Relaxed structures: C6H6

Biaxial strain was applied to C6H6 in the (010) plane. Positive strain is tensile. The atoms and the rest of the lattice relaxed, so that the only stress is the imposed one.

C6H6 (Pbca), relaxed in r2SCAN+D3(BJ):
{"group": "Pbca", "cell": {"a": 6.605, "b": 7.31, "c": 9.207}, "sites": [["C", "8c", 0.0074, 0.0614, 0.857], ["C", "8c", 0.1273, 0.6409, 0.5454], ["C", "8c", 0.1347, 0.579, 0.4026], ["H", "8c", 0.0134, 0.1085, 0.7455], ["H", "8c", 0.226, 0.7487, 0.0792], ["H", "8c", 0.2406, 0.6399, 0.3271]]}

C6H6 (Pbca), relaxed in rVV10:
{"group": "Pbca", "cell": {"a": 6.647, "b": 7.296, "c": 9.213}, "sites": [["C", "8c", 0.0073, 0.0615, 0.8561], ["C", "8c", 0.1285, 0.6408, 0.5462], ["C", "8c", 0.1358, 0.5788, 0.4024], ["H", "8c", 0.0133, 0.1089, 0.7439], ["H", "8c", 0.2281, 0.7487, 0.0808], ["H", "8c", 0.2428, 0.6395, 0.327]]}

C6H6 (Pbca), relaxed in r2SCAN+rVV10:
{"group": "Pbca", "cell": {"a": 6.58, "b": 7.311, "c": 9.2}, "sites": [["C", "8c", 0.0078, 0.0617, 0.8569], ["C", "8c", 0.1268, 0.6418, 0.5452], ["C", "8c", 0.1346, 0.5795, 0.4023], ["H", "8c", 0.0141, 0.1091, 0.7453], ["H", "8c", 0.2252, 0.7469, 0.0789], ["H", "8c", 0.2407, 0.6409, 0.3266]]}

C6H6 (Pbca), relaxed in HSE06+D3(BJ):
{"group": "Pbca", "cell": {"a": 6.711, "b": 7.335, "c": 9.282}, "sites": [["C", "8c", 0.0063, 0.061, 0.8585], ["C", "8c", 0.1261, 0.6392, 0.5447], ["C", "8c", 0.1325, 0.5777, 0.4035], ["H", "8c", 0.0117, 0.108, 0.748], ["H", "8c", 0.2242, 0.7485, 0.5782], ["H", "8c", 0.2371, 0.6377, 0.3286]]}

C6H6 (Pbca), +0.75% biaxial strain in the (010) plane, relaxed in r2SCAN+D3(BJ):
{"group": "Pbca", "cell": {"a": 6.649, "b": 7.252, "c": 9.296}, "sites": [["C", "8c", 0.0065, 0.0611, 0.8581], ["C", "8c", 0.1276, 0.6409, 0.5455], ["C", "8c", 0.1344, 0.579, 0.4038], ["H", "8c", 0.0119, 0.1081, 0.7476], ["H", "8c", 0.2268, 0.7488, 0.0794], ["H", "8c", 0.2402, 0.64, 0.3292]]}

C6H6 (Pbca), +0.75% biaxial strain in the (010) plane, relaxed in rVV10:
{"group": "Pbca", "cell": {"a": 6.695, "b": 7.239, "c": 9.282}, "sites": [["C", "8c", 0.0067, 0.0616, 0.857], ["C", "8c", 0.1285, 0.6411, 0.5461], ["C", "8c", 0.1351, 0.5791, 0.4032], ["H", "8c", 0.0123, 0.1091, 0.7456], ["H", "8c", 0.2281, 0.7483, 0.0806], ["H", "8c", 0.2417, 0.6399, 0.3284]]}

C6H6 (Pbca), +0.75% biaxial strain in the (010) plane, relaxed in r2SCAN+rVV10:
{"group": "Pbca", "cell": {"a": 6.634, "b": 7.245, "c": 9.272}, "sites": [["C", "8c", 0.0067, 0.0614, 0.8578], ["C", "8c", 0.1278, 0.6414, 0.5454], ["C", "8c", 0.1344, 0.5794, 0.4033], ["H", "8c", 0.0123, 0.1085, 0.7467], ["H", "8c", 0.227, 0.7477, 0.0793], ["H", "8c", 0.2404, 0.6408, 0.3285]]}

C6H6 (Pbca), +0.75% biaxial strain in the (010) plane, relaxed in HSE06+D3(BJ):
{"group": "Pbca", "cell": {"a": 6.741, "b": 7.277, "c": 9.396}, "sites": [["C", "8c", 0.0057, 0.0604, 0.86], ["C", "8c", 0.1267, 0.6392, 0.5447], ["C", "8c", 0.1323, 0.5782, 0.4049], ["H", "8c", 0.0106, 0.1072, 0.7507], ["H", "8c", 0.2251, 0.7485, 0.5782], ["H", "8c", 0.2368, 0.6386, 0.3311]]}

C6H6 (Pbca), +1.5% biaxial strain in the (010) plane, relaxed in r2SCAN+D3(BJ):
{"group": "Pbca", "cell": {"a": 6.699, "b": 7.201, "c": 9.365}, "sites": [["C", "8c", 0.0058, 0.0608, 0.859], ["C", "8c", 0.1282, 0.6406, 0.5453], ["C", "8c", 0.1339, 0.5792, 0.4045], ["H", "8c", 0.0108, 0.1076, 0.7491], ["H", "8c", 0.2277, 0.7493, 0.0794], ["H", "8c", 0.2394, 0.6402, 0.3307]]}

C6H6 (Pbca), +1.5% biaxial strain in the (010) plane, relaxed in rVV10:
{"group": "Pbca", "cell": {"a": 6.745, "b": 7.176, "c": 9.351}, "sites": [["C", "8c", 0.0059, 0.0615, 0.8579], ["C", "8c", 0.1289, 0.6412, 0.546], ["C", "8c", 0.1345, 0.5793, 0.404], ["H", "8c", 0.0109, 0.109, 0.7472], ["H", "8c", 0.2286, 0.748, 0.0806], ["H", "8c", 0.2406, 0.6404, 0.3298]]}

C6H6 (Pbca), +1.5% biaxial strain in the (010) plane, relaxed in r2SCAN+rVV10:
{"group": "Pbca", "cell": {"a": 6.684, "b": 7.19, "c": 9.341}, "sites": [["C", "8c", 0.0058, 0.061, 0.8586], ["C", "8c", 0.1282, 0.6412, 0.5454], ["C", "8c", 0.1341, 0.5795, 0.4042], ["H", "8c", 0.0108, 0.108, 0.7482], ["H", "8c", 0.2278, 0.7482, 0.0795], ["H", "8c", 0.2397, 0.6409, 0.33]]}

C6H6 (Pbca), +2.25% biaxial strain in the (010) plane, relaxed in r2SCAN+D3(BJ):
{"group": "Pbca", "cell": {"a": 6.748, "b": 7.152, "c": 9.435}, "sites": [["C", "8c", 0.0051, 0.0607, 0.8599], ["C", "8c", 0.1281, 0.6407, 0.5453], ["C", "8c", 0.1332, 0.5794, 0.4054], ["H", "8c", 0.0096, 0.1075, 0.7507], ["H", "8c", 0.2276, 0.7491, 0.0792], ["H", "8c", 0.2381, 0.6407, 0.3321]]}

C6H6 (Pbca), +2.25% biaxial strain in the (010) plane, relaxed in rVV10:
{"group": "Pbca", "cell": {"a": 6.795, "b": 7.13, "c": 9.42}, "sites": [["C", "8c", 0.0054, 0.0615, 0.8589], ["C", "8c", 0.1288, 0.6413, 0.5458], ["C", "8c", 0.1337, 0.5797, 0.4047], ["H", "8c", 0.01, 0.1089, 0.7488], ["H", "8c", 0.2285, 0.7478, 0.0803], ["H", "8c", 0.2392, 0.6409, 0.3311]]}

C6H6 (Pbca), +2.25% biaxial strain in the (010) plane, relaxed in r2SCAN+rVV10:
{"group": "Pbca", "cell": {"a": 6.733, "b": 7.139, "c": 9.41}, "sites": [["C", "8c", 0.0052, 0.0608, 0.8594], ["C", "8c", 0.1283, 0.6412, 0.5454], ["C", "8c", 0.1335, 0.5798, 0.405], ["H", "8c", 0.0097, 0.1077, 0.7498], ["H", "8c", 0.228, 0.7481, 0.0794], ["H", "8c", 0.2386, 0.6414, 0.3314]]}

C6H6 (Pbca), +2.25% biaxial strain in the (010) plane, relaxed in HSE06+D3(BJ):
{"group": "Pbca", "cell": {"a": 6.841, "b": 7.172, "c": 9.536}, "sites": [["C", "8c", 0.0041, 0.06, 0.8616], ["C", "8c", 0.127, 0.6391, 0.5447], ["C", "8c", 0.1311, 0.5787, 0.4064], ["H", "8c", 0.0079, 0.1064, 0.7536], ["H", "8c", 0.2259, 0.7483, 0.5782], ["H", "8c", 0.2347, 0.6394, 0.3339]]}

C6H6 (Pbca), +2.25% biaxial strain in the (010) plane, other dimensions held, relaxed in r2SCAN+D3(BJ):
{"group": "Pbca", "cell": {"a": 6.748, "b": 7.304, "c": 9.435}, "sites": [["C", "8c", 0.0059, 0.0605, 0.8602], ["C", "8c", 0.1269, 0.639, 0.5447], ["C", "8c", 0.1328, 0.5781, 0.405], ["H", "8c", 0.0108, 0.1072, 0.7511], ["H", "8c", 0.2255, 0.7478, 0.5783], ["H", "8c", 0.2372, 0.6383, 0.3315]]}

C6H6 (Pbca), +2.25% biaxial strain in the (010) plane, other dimensions held, relaxed in r2SCAN+rVV10:
{"group": "Pbca", "cell": {"a": 6.733, "b": 7.306, "c": 9.41}, "sites": [["C", "8c", 0.0061, 0.0606, 0.8597], ["C", "8c", 0.127, 0.6393, 0.5449], ["C", "8c", 0.133, 0.5783, 0.4048], ["H", "8c", 0.0111, 0.1074, 0.7503], ["H", "8c", 0.2258, 0.7484, 0.5784], ["H", "8c", 0.2377, 0.6386, 0.3309]]}
